InNO3 (R3m)

InNO3 was built from AgNO3 (R3c) by replacing Ag by In.

VASP relaxed the cell in PBEsol, with PBE PAW potentials (N, O, In_d), a 520 eV cutoff, Gaussian smearing of 0.02 eV. That geometry also served for the hybrid PBE0@PBE (GPAW) and LAK (VASP). A copy was also relaxed with the machine-learned potential SevenNet-0.

Computing times, on virtual CPUs of a shared server
Method | k-points | One run
PBEsol (VASP) | 6×6×6 | not given
LAK (VASP) | 6×6×6 | not given
PBE0@PBE (GPAW) | 4×4×4 | 5.3 min on 8 CPUs
SevenNet-0 | n/a | under 1 s on 1 CPU
One run is the wall time to compute the 10-atom cell from scratch, at fixed geometry with those k-points, plus any analysis of its bands, orbitals and charges, which differs between methods.

The PBE0@PBE k-mesh misses a band edge, which was reached by a step of 0.18 eV along the PBEsol bands.

The crystal is trigonal (R3m). Its 10-atom cell in fractional coordinates:
a, b, c = 7.007, 7.007, 7.007 Å; α, β, γ = 45.86°, 45.86°, 45.86°
N 0.7672 0.7672 0.7672
N 0.2672 0.2672 0.2672
O 0.1326 0.1326 0.5346
O 0.6326 0.6326 0.0346
O 0.1326 0.5346 0.1326
O 0.5346 0.1326 0.1326
O 0.0346 0.6326 0.6326
O 0.6326 0.0346 0.6326
In 0.0462 0.0462 0.0462
In 0.5462 0.5462 0.5462

Property | Method and value
Band gap (eV) | PBEsol gives 2.15, PBE0@PBE gives 3.90, LAK gives 2.26
Formation energy (eV/atom) | PBEsol gives −0.566, SevenNet-0 gives −0.561
Volume per atom (Å³) | PBEsol gives 16.16, SevenNet-0 gives 16.97
Bulk modulus (GPa) | PBEsol gives 17
Harmonic-mean hole mass (m_e) | LAK gives 1.48
Shear modulus (GPa) | PBEsol gives 5
Debye temperature from elasticity (K) | PBEsol gives 151

In PBEsol the valence edge is mainly In s and O p.

At 0 K, PBEsol finds no imaginary vibration at the zone centre, though SevenNet-0 finds it unstable, with imaginary vibration at the zone centre (down to 37i cm⁻¹).